Relaxed structures: WMo2O6

Films of WMo2O6 with (100) faces were cut to different thicknesses. Each has the bulk's composition, and bare surfaces. The in-plane lattice was held at the bulk's, and all atoms relaxed.

The (100) surface of WMo2O6 (P42/mnm), 4.9 Å film, relaxed in r2SCAN:
18
Lattice="4.9314 0 0 0 8.1099 0 0 0 17.6404" pbc="T T F"
O 4.236 1.444 6.388
O 4.236 6.666 6.388
O 3.859 4.055 6.543
W 4.719 0 7.35
Mo 4.69 2.888 7.781
Mo 4.69 5.221 7.781
O 1.054 1.315 8.322
O 1.054 6.795 8.322
O 3.517 0 8.735
O 1.051 4.055 8.906
O 3.519 2.74 9.318
O 3.519 5.37 9.318
Mo 2.224 1.166 9.859
Mo 2.224 6.943 9.859
W 2.253 4.055 10.29
O 1.393 0 11.097
O 1.77 2.611 11.252
O 1.77 5.499 11.252

The (100) surface of WMo2O6 (P42/mnm), 4.9 Å film, relaxed in PBEsol:
18
Lattice="4.9179 0 0 0 8.0788 0 0 0 17.6404" pbc="T T F"
O 4.245 1.44 6.375
O 4.245 6.638 6.375
O 3.885 4.039 6.514
W 4.695 0 7.38
Mo 4.672 2.862 7.77
Mo 4.672 5.217 7.77
O 1.038 1.311 8.351
O 1.038 6.768 8.351
O 3.477 0 8.757
O 1.018 4.039 8.884
O 3.497 2.728 9.29
O 3.497 5.351 9.29
Mo 2.213 1.177 9.87
Mo 2.213 6.901 9.87
W 2.236 4.039 10.26
O 1.426 0 11.127
O 1.786 2.599 11.266
O 1.786 5.48 11.266

The (100) surface of WMo2O6 (P42/mnm), 7.4 Å film, relaxed in r2SCAN:
27
Lattice="4.9314 0 0 0 8.1099 0 0 0 20.0993" pbc="T T F"
O 4.599 4.055 6.306
O 4.567 1.314 6.369
O 4.567 6.796 6.369
W 4.913 0 7.693
Mo 0.016 2.741 7.668
Mo 0.016 5.369 7.668
O 1.25 1.344 8.417
O 1.25 6.766 8.417
O 1.268 4.055 8.495
O 3.65 0 9.022
O 3.663 2.73 9.046
O 3.663 5.38 9.046
Mo 2.466 1.397 10.05
W 2.466 4.055 10.05
Mo 2.466 6.713 10.05
O 1.282 0 11.078
O 1.269 2.73 11.054
O 1.269 5.38 11.054
O 3.664 4.055 11.604
O 3.681 1.344 11.682
O 3.681 6.766 11.682
W 0.018 0 12.406
Mo 4.916 2.741 12.432
Mo 4.916 5.369 12.432
O 0.364 1.314 13.73
O 0.364 6.796 13.73
O 0.333 4.055 13.793

The (100) surface of WMo2O6 (P42/mnm), 7.4 Å film, relaxed in PBEsol:
27
Lattice="4.9179 0 0 0 8.0788 0 0 0 20.0993" pbc="T T F"
O 4.531 4.039 6.312
O 4.583 1.318 6.354
O 4.583 6.76 6.354
W 4.894 0 7.68
Mo 0.001 2.733 7.67
Mo 0.001 5.346 7.67
O 1.214 1.337 8.455
O 1.213 4.039 8.543
O 1.214 6.742 8.455
O 3.617 0 9.008
O 3.618 2.709 9.028
O 3.618 5.37 9.028
Mo 2.459 1.37 10.05
W 2.459 4.039 10.05
Mo 2.459 6.709 10.05
O 1.301 0 11.092
O 1.3 2.709 11.071
O 1.3 5.37 11.071
O 3.704 1.337 11.645
O 3.705 4.039 11.556
O 3.704 6.742 11.645
W 0.024 0 12.419
Mo 4.917 2.733 12.43
Mo 4.917 5.346 12.43
O 0.335 1.318 13.746
O 0.335 6.76 13.746
O 0.387 4.039 13.787

The (100) surface of WMo2O6 (P42/mnm), 9.8 Å film, relaxed in r2SCAN:
36
Lattice="4.9314 0 0 0 8.1099 0 0 0 22.5582" pbc="T T F"
O 4.502 4.055 6.326
O 4.435 1.329 6.356
O 4.435 6.781 6.356
W 4.76 0 7.679
Mo 4.786 2.727 7.683
Mo 4.786 5.382 7.683
O 1.102 1.336 8.395
O 1.102 6.774 8.395
O 1.123 4.055 8.463
O 3.457 0 8.958
O 3.463 2.727 8.998
O 3.463 5.383 8.998
Mo 2.306 1.375 10.064
W 2.317 4.055 10.087
Mo 2.306 6.735 10.064
O 1.132 0 11.056
O 1.152 2.719 11.053
O 1.152 5.39 11.053
O 3.617 1.336 11.505
O 3.597 4.055 11.502
O 3.617 6.774 11.505
W 4.783 0 12.471
Mo 4.772 2.68 12.494
Mo 4.772 5.43 12.494
O 0.997 1.328 13.56
O 0.992 4.055 13.6
O 0.997 6.782 13.56
O 3.589 0 14.095
O 3.567 2.719 14.163
O 3.567 5.391 14.163
Mo 2.32 1.327 14.875
W 2.294 4.055 14.879
Mo 2.32 6.782 14.875
O 2.036 0 16.232
O 1.97 2.726 16.202
O 1.97 5.383 16.202

The (100) surface of WMo2O6 (P42/mnm), 9.8 Å film, relaxed in PBEsol:
36
Lattice="4.9179 0 0 0 8.0788 0 0 0 22.5582" pbc="T T F"
O 4.496 4.039 6.327
O 4.442 1.329 6.351
O 4.442 6.749 6.351
W 4.745 0 7.681
Mo 4.769 2.716 7.686
Mo 4.769 5.362 7.686
O 1.078 1.333 8.432
O 1.078 6.746 8.432
O 1.089 4.039 8.497
O 3.428 0 8.955
O 3.439 2.711 8.992
O 3.439 5.368 8.992
Mo 2.303 1.362 10.066
W 2.314 4.039 10.084
Mo 2.303 6.716 10.066
O 1.159 0 11.071
O 1.174 2.704 11.069
O 1.174 5.375 11.069
O 3.633 1.335 11.489
O 3.618 4.039 11.488
O 3.633 6.743 11.489
W 4.773 0 12.475
Mo 4.762 2.677 12.492
Mo 4.762 5.402 12.492
O 0.98 1.328 13.566
O 0.969 4.039 13.603
O 0.98 6.751 13.566
O 3.548 0 14.061
O 3.537 2.707 14.126
O 3.537 5.372 14.126
Mo 2.31 1.323 14.872
W 2.286 4.039 14.877
Mo 2.31 6.756 14.872
O 2.037 0 16.232
O 1.983 2.71 16.208
O 1.983 5.369 16.208
